Computed properties of Hf3Mn3Ru4Ir2 (P4/mmm)

This crystal was built from Hf3Ru2Ir (P4/mmm) by making a 1 + 1 superlattice of Hf and Zr (110) planes, then replacing Zr by Mn.

We optimised the atoms and lattice with plane-wave r2SCAN in our DFT code, keeping the symmetry. For comparison we relaxed it with the hybrid HSE06 (our DFT code) and PBEsol (our DFT code).

Computing times, on virtual CPUs of a shared AMD EPYC server
Method | k-points | One run
r2SCAN (our DFT code) | 7×7×4 | 90 s on 2 CPUs
r2SCAN (VASP) | 7×7×4 | not given
PBEsol (our DFT code) | 7×7×4 | 1.6 min on 1 CPU
r2SCAN-L (VASP) | 7×7×4 | not given
r2SCAN+rVV10 (our DFT code) | 7×7×4 | 55 s on 2 CPUs
HSE06 (our DFT code) | 7×7×4 | 85 s on 16 CPUs
HSEsol (our DFT code) | 7×7×4 | 89 s on 16 CPUs
PBEsol+DMFT (w2dynamics) | 8×8×4 | not given
One run is the wall time to compute the 12-atom cell from scratch, at fixed geometry with those k-points, plus any analysis of its bands, orbitals and charges, which differs between methods. DMFT's k-points and times are for primitive cells, which can have fewer atoms, and one run covers its bands and all the iterations of its loop.

r2SCAN tends to overstate a metal's moments. The formation energy's elemental references include antiferromagnetic fcc Mn. HSE06 tends to make a metal's bands too wide and its moments too large, so a GGA is often nearer to measurement. Bulk Hf3Mn3Ru4Ir2 was computed with parallel spins. At its relaxed geometry under PBEsol, the lower of two antiparallel starts ends about 15 meV per magnetic atom higher, and no other order was tried.

Property | Method and value
Formation energy (eV/atom) | r2SCAN gives −0.591, HSE06 gives −0.651, PBEsol gives −0.366
Spin moment per atom (μB) | r2SCAN gives 0.98, HSE06 gives 1.00, PBEsol gives 0.95
Volume per atom (Å³) | r2SCAN gives 15.41, HSE06 gives 15.54, PBEsol gives 14.95
Bulk modulus (GPa) | PBEsol gives 218

It has no band gap in r2SCAN. It has none in HSE06 or HSEsol either. Dynamical mean-field theory (PBEsol+DMFT in w2dynamics; U = 6 eV and J = 0.76 eV on Mn d; U = 4.7 eV and J = 0.62 eV on Ru d) describes the paramagnet at 600 K. Such results depend on U and J. The paramagnet is a bad metal, in which d electrons of Mn scatter too strongly to form quasiparticles, so it has no mass enhancement. It has unscreened d moments of up to 3.7 μB.

At 0 K, PBEsol finds no imaginary vibration at the zone centre.

The crystal is tetragonal (P4/mmm). Its primitive cell in extended XYZ format, in Å:
12
Lattice="0 4.3789 0 0 0 4.3789 9.6441 0 0" pbc="T T T"
Ru 8.052 2.189 0
Ru 8.052 0 2.189
Ru 1.592 2.189 0
Ru 1.592 0 2.189
Mn 0 0 0
Mn 6.471 0 0
Mn 3.173 0 0
Hf 0 2.189 2.189
Hf 6.472 2.189 2.189
Hf 3.172 2.189 2.189
Ir 4.822 2.189 0
Ir 4.822 0 2.189